Crystal record: Pt3Zn3AlSi (Amm2)

This crystal was modelled from Pt3Zn3GaSn (Amm2; itself made from Cu3Sn by substitution) by replacing Ga by Al, then replacing Sn by Si.

Method
We optimised the atoms and lattice with plane-wave PBE in VASP, keeping the symmetry.

Computing times, on virtual CPUs of a shared server
Method | k-points | One run
PBE (VASP) | 8×6×6 | 2.6 min on 1 CPU
One run is the wall time to compute the 8-atom cell from scratch, at fixed geometry with those k-points, plus any analysis of its bands, orbitals and charges, which differs between methods.

The cell's proportions changed by 25% as it relaxed. The density of states is a broadened average over interpolated bands, and can be 20% or more from the value at the Fermi level itself.

Structure
The crystal is orthorhombic (Amm2). Its primitive cell in POSCAR format:
Pt3Zn3AlSi
1.0
3.97 0 0
0 4.0716 3.6744
0 -4.0716 3.6744
Zn Al Si Pt
3 1 1 3
Direct
0.5 0.0948 0.6506
0 0.9067 0.9067
0.5 0.6506 0.0948
0.5 0.6086 0.6086
0 0.3588 0.3588
0 0.3891 0.8139
0.5 0.1775 0.1775
0 0.8139 0.3891

Properties
Property | PBE
Formation energy (eV/atom) | −0.465
Volume per atom (Å³) | 14.85
Density of states at E_F (states/eV per atom) | 0.28

It has no band gap in PBE. Local-orbital PBE in the program CP2K has no result, as it failed a test of convergence. The machine-learned potential MACE-MPA-0 has no result, as it relaxes the crystal to another structure.